Relaxed structures: MgPbSSe

In MgPbSSe, one Se atom in 8 was replaced by Sb or Te. All runs used one cell of 32 atoms, in which the atoms and the lattice relaxed.

MgPbSSe (P2/m), relaxed in HISS:
{"group": "P2/m", "cell": {"a": 6.946, "b": 4.011, "c": 7.08, "beta": 109.08}, "sites": [["Mg", "1f", 0, 0.5, 0.5], ["Mg", "1g", 0.5, 0, 0.5], ["Pb", "1a", 0, 0, 0], ["Pb", "1e", 0.5, 0.5, 0], ["S", "2m", 0.2384, 0, 0.7174], ["Se", "2n", 0.2614, 0.5, 0.2863]]}

Sb substituting for Se in MgPbSSe (P2/m), 1 in 8, relaxed in r2SCAN:
32
Lattice="4.6622 0 6.7175 -7.0553 8.0417 0.0433 -7.0553 -8.0417 0.0433" pbc="T T T"
Pb -0.06 0.043 0.115
Pb -10.633 2.01 0.117
Pb -7.116 -4.064 0.158
S -2.348 -0.046 1.902
Se -5.885 2.01 1.947
S -2.348 4.067 1.902
S -2.274 -4.021 1.957
Se -5.891 -2.002 1.965
S -9.329 0 2
Se -5.891 6.023 1.965
Sb -5.882 -6.031 2.088
Mg -4.429 -3.893 3.293
Mg -11.484 -0.127 3.337
Mg -1.402 2.01 3.306
Mg -8.245 -1.998 3.422
Mg -1.189 -2.023 3.379
Mg -8.237 2.01 3.42
Mg -4.828 0.018 3.456
Mg -4.828 4.003 3.456
Se -3.582 -6.031 4.822
Se -3.556 -1.976 4.837
Se -3.563 2.01 4.792
Se -3.556 5.997 4.837
S -7.081 0.004 4.862
S -0.12 -0.042 4.921
S -7.081 4.016 4.862
S -7.175 -3.979 4.965
Pb 1.093 2.01 6.64
Pb -5.961 -2.021 6.717
Pb 1.095 -2 6.674
Pb -2.362 0.008 6.734
Pb -2.362 4.012 6.734

Sb substituting for Se in MgPbSSe (P2/m), 1 in 8, relaxed in PBEsol:
32
Lattice="4.6345 0 6.6535 -6.961 8.0132 0.0065 -6.961 -8.0132 0.0065" pbc="T T T"
Pb -6.962 -7.966 0.044
Pb -6.962 -4.054 0.044
Pb -10.474 2.003 0.066
S -2.263 -4.005 1.9
Se -5.821 -1.988 1.892
S -9.224 -0.002 1.906
S -2.355 -0.043 1.873
Se -5.808 2.003 1.904
S -2.355 4.05 1.873
Se -5.821 5.994 1.892
Sb -5.81 -6.01 2.012
Mg -4.486 -3.874 3.308
Mg -8.115 -1.998 3.339
Mg -1.155 -2.009 3.333
Mg -11.447 -0.132 3.315
Mg -4.675 0.009 3.338
Mg -8.121 2.003 3.335
Mg -1.349 2.003 3.279
Mg -4.675 3.998 3.338
Se -3.508 -6.01 4.731
Se -3.5 2.003 4.742
S -6.976 -3.973 4.812
Se -3.466 -1.963 4.769
S -6.978 0 4.768
S -0.015 -0.034 4.806
S -6.978 4.007 4.768
Se -3.466 5.97 4.769
Pb -5.83 -2.008 6.633
Pb 1.131 -1.998 6.626
Pb 1.137 2.003 6.602
Pb -2.3 0.016 6.654
Pb -2.3 3.991 6.654

Te substituting for Se in MgPbSSe (P2/m), 1 in 8, relaxed in r2SCAN:
32
Lattice="4.6731 0 6.7753 -7.0084 8.0747 -0.0009 -7.0084 -8.0747 -0.0009" pbc="T T T"
Pb -6.983 0.008 0.021
Pb -6.983 4.029 0.021
S -2.356 -0.002 1.923
S -2.356 4.039 1.923
Te -5.847 -6.056 1.983
S -2.295 -4.013 1.996
Se -5.848 -2 1.965
S -9.303 -0.024 1.995
Se -5.848 2.019 1.965
Se -5.848 6.037 1.965
Mg -8.203 -2.047 3.345
Mg -1.194 -1.99 3.346
Mg -4.643 0.012 3.345
Mg -1.343 2.019 3.332
Mg -4.643 4.025 3.345
Mg -4.519 -3.925 3.386
Mg -11.528 -0.112 3.385
Mg -8.205 2.019 3.357
Se -3.506 -1.951 4.843
Se -3.5 2.019 4.827
Se -3.506 5.988 4.843
Se -3.494 -6.056 4.873
S -7.035 -3.99 4.913
S -7.014 0.029 4.894
S -0.026 -0.047 4.914
S -7.014 4.009 4.894
Pb -2.342 -4 6.721
Pb -5.87 -2.013 6.749
Pb 1.138 -2.024 6.75
Pb -5.842 2.019 6.669
Pb 1.142 2.019 6.716
Pb -2.342 8.037 6.721

Te substituting for Se in MgPbSSe (P2/m), 1 in 8, relaxed in PBEsol:
32
Lattice="4.6392 0 6.6909 -6.9542 8.0271 -0.0032 -6.9542 -8.0271 -0.0032" pbc="T T T"
Pb -10.447 -1.998 -0.003
Pb -3.493 -2.016 0
Pb -6.933 0.011 0.016
Pb -6.933 4.003 0.016
Te -5.802 -6.02 1.933
S -2.292 -4 1.928
Se -5.804 -1.994 1.916
S -9.246 -0.014 1.925
S -2.336 -0.006 1.88
Se -5.801 2.007 1.925
S -2.336 4.019 1.88
Se -5.804 6.008 1.916
Mg -8.118 -2.021 3.324
Mg -1.164 -1.992 3.327
Mg -4.629 0.011 3.312
Mg -8.125 2.007 3.335
Mg -4.629 4.002 3.312
Mg -4.542 -3.909 3.38
Mg -1.282 2.007 3.351
Mg -4.542 7.922 3.38
Se -3.47 -6.02 4.793
S -6.961 -3.984 4.817
Se -3.472 -1.932 4.773
S -6.961 0.017 4.802
S -0.007 -0.03 4.82
Se -3.474 2.007 4.766
S -6.961 3.996 4.802
Se -3.472 5.946 4.773
Pb -2.329 -3.973 6.63
Pb -5.771 2.007 6.622
Pb -2.329 7.987 6.63
Pb 1.159 2.007 6.671

Te substituting for Se in MgPbSSe (P2/m), 1 in 8, relaxed in HISS:
32
Lattice="4.6701 0 6.7046 -7.1234 7.9891 0.0816 -7.1234 -7.9891 0.0816" pbc="T T T"
Pb -7.085 0.005 0.103
Pb -7.085 3.99 0.103
S -2.317 -3.969 2.024
S -2.4 -0.002 1.957
S -2.4 3.996 1.957
Te -5.972 -5.992 2.108
Se -5.955 -1.979 2.064
S -9.44 -0.026 2.105
Se -5.956 1.997 2.063
Se -5.955 5.974 2.064
Mg -4.451 -3.881 3.302
Mg -1.248 -1.959 3.344
Mg -4.58 0.01 3.265
Mg -4.58 3.984 3.265
Mg -8.372 -2.035 3.425
Mg -11.574 -0.113 3.383
Mg -8.373 1.997 3.44
Mg -1.432 1.997 3.372
Se -3.663 -5.992 4.929
Se -3.69 -1.938 4.906
Se -3.669 1.997 4.881
Se -3.69 5.933 4.906
S -0.21 -4.024 4.985
S -0.247 -0.042 5.001
S -0.247 4.036 5.001
S -7.333 0.03 5.066
Pb 1.077 1.997 6.639
Pb -2.431 -3.967 6.726
Pb -6.061 -1.999 6.745
Pb 1.062 -1.996 6.663
Pb -6.056 1.997 6.696
Pb -9.554 -0.028 6.808
